Crystal record: Pt2BeSi (Fm-3m)

This crystal was modelled from Co2MnGa (Fm-3m) by replacing Co by Pt, then replacing Mn by Be, then replacing Ga by Si.

VASP relaxed the cell in PBEsol, with PBE PAW potentials (Be, Si, Pt), a 500 eV cutoff, Gaussian smearing of 0.1 eV. A copy was also relaxed with the machine-learned potential SevenNet-0, r2SCAN (VASP) and PBE (GPAW).

Computing times, on virtual CPUs of a shared server
Method | k-points | One run
PBEsol (VASP) | 11×11×11 | not given
PBE (GPAW) | 11×11×11 | 33 s on 2 CPUs
r2SCAN (VASP) | 11×11×11 | not given
SevenNet-0 | n/a | under 1 s on 1 CPU
One run is the wall time to compute the 4-atom cell from scratch, at fixed geometry with those k-points, plus any analysis of its bands, orbitals and charges, which differs between methods.

A machine-learned potential finds that this structure, once disturbed, distorts and gains at least 173 meV per atom. The density of states is a broadened average over interpolated bands, and can be 20% or more from the value at the Fermi level itself. The Fermi velocity is from interpolated bands, which at times puts it 10 to 20% too low.

Property | PBEsol | SevenNet-0 | r2SCAN | PBE
Formation energy (eV/atom) | −0.524 | −0.547 | −0.463 | −0.448
Volume per atom (Å³) | 12.71 | 12.97 | 12.82 | 13.13
Density of states at E_F (states/eV per atom) | 0.45 | n/a | 0.40 | 0.45
Highest phonon at Γ (cm⁻¹) | 311 | 251 | n/a | n/a
Mean Fermi velocity (10⁵ m/s) | 7.4 | n/a | 8.2 | 7.3

It has no band gap in PBEsol, and the states at the Fermi level are mainly Pt d.

At 0 K, PBEsol finds no imaginary vibration at the zone centre, though SevenNet-0 finds it unstable against strain.

{"space_group": "Fm-3m (No. 225)", "abc_angstrom": [5.881, 5.881, 5.881], "angles": [90, 90, 90], "sites": [["Be", "4b", 0, 0, 0.5], ["Pt", "8c", 0.25, 0.25, 0.25], ["Si", "4a", 0, 0, 0]]}